Relaxed structures: Ga2AlSb3

In Ga2AlSb3, a fraction x of the Sb atoms was replaced by As. Every composition used one cell of 12 atoms with 6 of these sites, and the atoms and the lattice relaxed.

Ga2AlSb3 (F222), relaxed in r2SCAN (our DFT code):
{"group": "F222", "cell": {"a": 3.128, "b": 7.753, "c": 23.217}, "sites": [["Al", "4c", 0.25, 0.25, 0.25], ["Ga", "8h", 0.25, 0.25, 0.5833], ["Sb", "4a", 0, 0, 0], ["Sb", "8g", 0, 0, 0.3309]]}

Ga2AlSb3 (F222), relaxed in BEEF-vdW (VASP):
{"group": "F222", "cell": {"a": 3.172, "b": 7.883, "c": 23.728}, "sites": [["Al", "4c", 0.25, 0.25, 0.25], ["Ga", "8h", 0.25, 0.25, 0.5837], ["Sb", "4a", 0, 0, 0], ["Sb", "8g", 0, 0, 0.3285]]}

Ga2AlSb3 (F222), relaxed in r2SCAN+SOC (our DFT code):
{"group": "F222", "cell": {"a": 3.132, "b": 7.75, "c": 23.222}, "sites": [["Al", "4c", 0.25, 0.25, 0.25], ["Ga", "8h", 0.25, 0.25, 0.5833], ["Sb", "4a", 0, 0, 0], ["Sb", "8g", 0, 0, 0.3308]]}

Ga2AlSb3 (F222), relaxed in HSE06 (our DFT code):
{"group": "F222", "cell": {"a": 3.135, "b": 7.712, "c": 23.078}, "sites": [["Al", "4c", 0.25, 0.25, 0.25], ["Ga", "8h", 0.25, 0.25, 0.5833], ["Sb", "4a", 0, 0, 0], ["Sb", "8g", 0, 0, 0.3305]]}

Ga2AlSb3 (F222), relaxed in HISS (our DFT code):
{"group": "F222", "cell": {"a": 3.163, "b": 7.619, "c": 22.88}, "sites": [["Al", "4c", 0.25, 0.25, 0.25], ["Ga", "8h", 0.25, 0.25, 0.5831], ["Sb", "4a", 0, 0, 0], ["Sb", "8g", 0, 0, 0.331]]}

Ga2AlSb3 (F222), relaxed in AM05 (SIESTA):
{"group": "F222", "cell": {"a": 3.102, "b": 7.756, "c": 23.23}, "sites": [["Al", "4c", 0.25, 0.25, 0.25], ["Ga", "8h", 0.25, 0.25, 0.5835], ["Sb", "4a", 0, 0, 0], ["Sb", "8g", 0, 0, 0.3307]]}

Ga4Al2Sb5As (C222), unstable to distortion according to a learned potential, relaxed in PBEsol (our DFT code):
{"group": "C222", "cell": {"a": 7.611, "b": 22.765, "c": 3.066}, "sites": [["Al", "4k", 0.25, 0.25, 0.2217], ["As", "2a", 0, 0, 0], ["Ga", "8l", 0.2359, 0.0788, 0.7695], ["Sb", "2c", 0, 0.5, 0.5], ["Sb", "4g", 0, 0.3339, 0], ["Sb", "4h", 0, 0.168, 0.5]]}

Ga4Al2Sb5As (C222), unstable to distortion according to a learned potential, relaxed in HSE06 (our DFT code):
{"group": "C222", "cell": {"a": 7.614, "b": 22.802, "c": 3.112}, "sites": [["Al", "4k", 0.25, 0.25, 0.219], ["As", "2a", 0, 0, 0], ["Ga", "8l", 0.2361, 0.0789, 0.766], ["Sb", "2c", 0, 0.5, 0.5], ["Sb", "4g", 0, 0.333, 0], ["Sb", "4h", 0, 0.1693, 0.5]]}

Ga4Al2Sb5As (C222), unstable to distortion according to a learned potential, relaxed in HISS (our DFT code):
{"group": "C222", "cell": {"a": 7.551, "b": 22.651, "c": 3.122}, "sites": [["Al", "4k", 0.25, 0.25, 0.2246], ["As", "2a", 0, 0, 0], ["Ga", "8l", 0.2364, 0.0788, 0.766], ["Sb", "2c", 0, 0.5, 0.5], ["Sb", "4g", 0, 0.3331, 0], ["Sb", "4h", 0, 0.1687, 0.5]]}

Ga2AlSbAs2 (C222), unstable to distortion according to a learned potential, relaxed in PBEsol (our DFT code):
{"group": "C222", "cell": {"a": 7.284, "b": 21.934, "c": 2.977}, "sites": [["Al", "4k", 0.25, 0.25, 0.1174], ["As", "2a", 0, 0, 0], ["As", "2c", 0, 0.5, 0.5], ["As", "4g", 0, 0.3326, 0], ["Ga", "8l", 0.239, 0.4208, 0.7927], ["Sb", "4h", 0, 0.168, 0.5]]}

Ga2AlSbAs2 (C222), unstable to distortion according to a learned potential, relaxed in BEEF-vdW (VASP):
{"group": "C222", "cell": {"a": 7.445, "b": 22.509, "c": 3.059}, "sites": [["Al", "4k", 0.25, 0.25, 0.1211], ["As", "2a", 0, 0, 0], ["As", "2c", 0, 0.5, 0.5], ["As", "4g", 0, 0.3294, 0], ["Ga", "8l", 0.2388, 0.4205, 0.7887], ["Sb", "4h", 0, 0.1708, 0.5]]}

Ga2AlSbAs2 (C222), unstable to distortion according to a learned potential, relaxed in r2SCAN+SOC (our DFT code):
{"group": "C222", "cell": {"a": 7.275, "b": 21.917, "c": 3.054}, "sites": [["Al", "4k", 0.25, 0.25, 0.1304], ["As", "2a", 0, 0, 0], ["As", "2c", 0, 0.5, 0.5], ["As", "4g", 0, 0.3324, 0], ["Ga", "8l", 0.2398, 0.421, 0.7802], ["Sb", "4h", 0, 0.1687, 0.5]]}

Ga2AlSbAs2 (C222), unstable to distortion according to a learned potential, relaxed in HSE06 (our DFT code):
{"group": "C222", "cell": {"a": 7.267, "b": 21.859, "c": 3.045}, "sites": [["Al", "4k", 0.25, 0.25, 0.1734], ["As", "2a", 0, 0, 0], ["As", "2c", 0, 0.5, 0.5], ["As", "4g", 0, 0.3308, 0], ["Ga", "8l", 0.2383, 0.4208, 0.799], ["Sb", "4h", 0, 0.1666, 0.5]]}

Ga2AlSbAs2 (C222), unstable to distortion according to a learned potential, relaxed in HISS (our DFT code):
{"group": "C222", "cell": {"a": 7.218, "b": 21.719, "c": 3.048}, "sites": [["Al", "4k", 0.25, 0.25, 0.1713], ["As", "2a", 0, 0, 0], ["As", "2c", 0, 0.5, 0.5], ["As", "4g", 0, 0.3314, 0], ["Ga", "8l", 0.2389, 0.4209, 0.7908], ["Sb", "4h", 0, 0.1667, 0.5]]}

Ga2AlSbAs2 (C222), unstable to distortion according to a learned potential, relaxed in AM05 (SIESTA):
{"group": "C222", "cell": {"a": 7.337, "b": 22.1, "c": 2.984}, "sites": [["Al", "4k", 0.25, 0.25, 0.1016], ["As", "2a", 0, 0, 0], ["As", "2c", 0, 0.5, 0.5], ["As", "4g", 0, 0.3323, 0], ["Ga", "8l", 0.2395, 0.4205, 0.7923], ["Sb", "4h", 0, 0.1692, 0.5]]}

Ga4Al2SbAs5 (C2), unstable to distortion according to a learned potential, relaxed in PBEsol (our DFT code):
{"group": "C2", "cell": {"a": 7.201, "b": 21.703, "c": 2.924, "beta": 90.28}, "sites": [["Al", "4c", 0.2349, 0.2455, 0.1462], ["As", "2a", 0, 0.0019, 0], ["As", "2a", 0, 0.3325, 0], ["As", "2a", 0, 0.6676, 0], ["As", "2b", 0, 0.1697, 0.5], ["As", "2b", 0, 0.5009, 0.5], ["Ga", "4c", 0.242, 0.4205, 0.7781], ["Ga", "4c", 0.2488, 0.5831, 0.2457], ["Sb", "2b", 0, 0.8293, 0.5]]}

Ga4Al2SbAs5 (C2), unstable to distortion according to a learned potential, relaxed in HSE06 (our DFT code):
{"group": "C2", "cell": {"a": 7.152, "b": 21.58, "c": 3.01, "beta": 90.04}, "sites": [["Al", "4c", 0.2349, 0.2458, 0.2014], ["As", "2a", 0, 0.001, 0], ["As", "2a", 0, 0.3313, 0], ["As", "2a", 0, 0.6691, 0], ["As", "2b", 0, 0.1675, 0.5], ["As", "2b", 0, 0.5021, 0.5], ["Ga", "4c", 0.2398, 0.4205, 0.7619], ["Ga", "4c", 0.2489, 0.5831, 0.2299], ["Sb", "2b", 0, 0.83, 0.5]]}

Ga4Al2SbAs5 (C2), unstable to distortion according to a learned potential, relaxed in HISS (our DFT code):
{"group": "C2", "cell": {"a": 7.091, "b": 21.369, "c": 3.028, "beta": 90.07}, "sites": [["Al", "4c", 0.235, 0.2458, 0.2049], ["As", "2a", 0, 0.0012, 0], ["As", "2a", 0, 0.3316, 0], ["As", "2a", 0, 0.6688, 0], ["As", "2b", 0, 0.1674, 0.5], ["As", "2b", 0, 0.5019, 0.5], ["Ga", "4c", 0.2403, 0.4206, 0.7609], ["Ga", "4c", 0.2488, 0.5829, 0.232], ["Sb", "2b", 0, 0.8303, 0.5]]}

Ga2AlAs3 (F222), relaxed in r2SCAN (our DFT code):
{"group": "F222", "cell": {"a": 2.967, "b": 7.069, "c": 21.33}, "sites": [["Al", "4c", 0.25, 0.25, 0.25], ["As", "4a", 0, 0, 0], ["As", "8g", 0, 0, 0.3301], ["Ga", "8h", 0.25, 0.25, 0.5832]]}

Ga2AlAs3 (F222), relaxed in PBEsol (our DFT code):
{"group": "F222", "cell": {"a": 2.859, "b": 7.129, "c": 21.478}, "sites": [["Al", "4c", 0.25, 0.25, 0.25], ["As", "4a", 0, 0, 0], ["As", "8g", 0, 0, 0.3303], ["Ga", "8h", 0.25, 0.25, 0.5835]]}

Ga2AlAs3 (F222), relaxed in HSE06 (our DFT code):
{"group": "F222", "cell": {"a": 2.965, "b": 7.054, "c": 21.303}, "sites": [["Al", "4c", 0.25, 0.25, 0.25], ["As", "4a", 0, 0, 0], ["As", "8g", 0, 0, 0.3302], ["Ga", "8h", 0.25, 0.25, 0.5834]]}

Ga2AlAs3 (F222), relaxed in HISS (our DFT code):
{"group": "F222", "cell": {"a": 3.015, "b": 6.964, "c": 20.995}, "sites": [["Al", "4c", 0.25, 0.25, 0.25], ["As", "4a", 0, 0, 0], ["As", "8g", 0, 0, 0.3309], ["Ga", "8h", 0.25, 0.25, 0.5832]]}
